Relaxed structures: HfNbW2C3

Films of HfNbW2C3 with (11-20) faces were cut to different thicknesses. Each has the bulk's composition, and bare surfaces. Indices refer to the conventional cell of the ordered crystal (R3m). The in-plane lattice was held at the bulk's, and all atoms relaxed.

The (11-20) surface of HfNbW2C3 (R3m), 4.7 Å film, relaxed in PBE:
21
Lattice="10.2677 0 0 -0.9608 5.3547 0 0 0 16.1409" pbc="T T F"
Hf 8.861 0.765 6.51
C 2.472 1.127 6.468
C -0.35 2.782 6.481
C 6.761 4.102 6.504
Nb 5.994 2.258 6.566
W 0.497 4.669 6.73
W 3.306 2.946 6.857
C 0.026 0.08 8.07
W 3.741 0.53 8.07
C 7.387 1.394 8.07
W 0.866 2.032 8.07
Hf 8.337 3.44 8.07
C 1.86 3.998 8.07
Nb 5.501 4.774 8.07
W 3.306 2.946 9.284
W 0.497 4.669 9.41
Hf 8.861 0.765 9.631
Nb 5.994 2.258 9.574
C 6.761 4.102 9.637
C 2.472 1.127 9.673
C -0.35 2.782 9.66

The (11-20) surface of HfNbW2C3 (R3m), 6.3 Å film, relaxed in PBE:
28
Lattice="10.2677 0 0 -0.9608 5.3547 0 0 0 17.7113" pbc="T T F"
C 2.445 1.153 6.427
Nb 6.01 2.283 6.424
Hf 8.778 0.775 6.498
C -0.349 2.79 6.494
C 6.73 4.145 6.503
W 0.536 4.682 6.848
W 3.479 2.84 6.933
W 0.932 1.971 7.839
C 0.023 0.08 8.028
C 7.297 1.417 7.977
Hf 8.332 3.44 8.026
C 1.961 3.91 8.047
W 3.708 0.532 8.095
Nb 5.478 4.79 8.109
Nb 5.958 2.112 9.602
W 3.227 3.209 9.617
Hf 8.812 0.763 9.686
C 2.441 1.233 9.664
C -0.457 2.757 9.683
C 6.817 4.094 9.734
W 0.451 4.648 9.872
W 3.96 0.162 10.779
W 1.017 2.004 10.863
C 0.132 0.112 11.217
C 7.211 1.467 11.209
Hf 8.298 3.452 11.213
C 1.964 3.831 11.284
Nb 5.53 4.961 11.288

The (11-20) surface of HfNbW2C3 (R3m), 7.9 Å film, relaxed in PBE:
35
Lattice="10.2677 0 0 -0.9608 5.3547 0 0 0 19.2818" pbc="T T F"
Nb 5.989 2.255 6.431
Hf 8.807 0.764 6.495
C 2.526 1.149 6.484
C -0.312 2.782 6.493
C 6.737 4.118 6.467
W 0.571 4.7 6.801
W 3.47 2.894 7.004
W 0.93 2.005 7.919
C 0.031 0.064 7.999
C 7.311 1.401 7.978
Hf 8.317 3.417 8
Nb 5.492 4.769 8.047
C 1.921 3.971 8.093
W 3.741 0.541 8.173
Hf 8.813 0.736 9.641
C 2.367 1.243 9.641
Nb 5.919 2.087 9.641
C -0.398 2.732 9.641
W 3.169 3.152 9.641
C 6.805 4.063 9.641
W 0.431 4.68 9.641
W 3.741 0.541 11.109
C 1.921 3.971 11.189
Nb 5.492 4.769 11.234
C 0.031 0.064 11.282
C 7.311 1.401 11.304
Hf 8.317 3.417 11.282
W 0.93 2.005 11.363
W 3.47 2.894 12.278
W 0.571 4.7 12.481
Hf 8.807 0.764 12.786
C 2.526 1.149 12.798
C -0.312 2.782 12.788
C 6.737 4.118 12.815
Nb 5.989 2.255 12.851
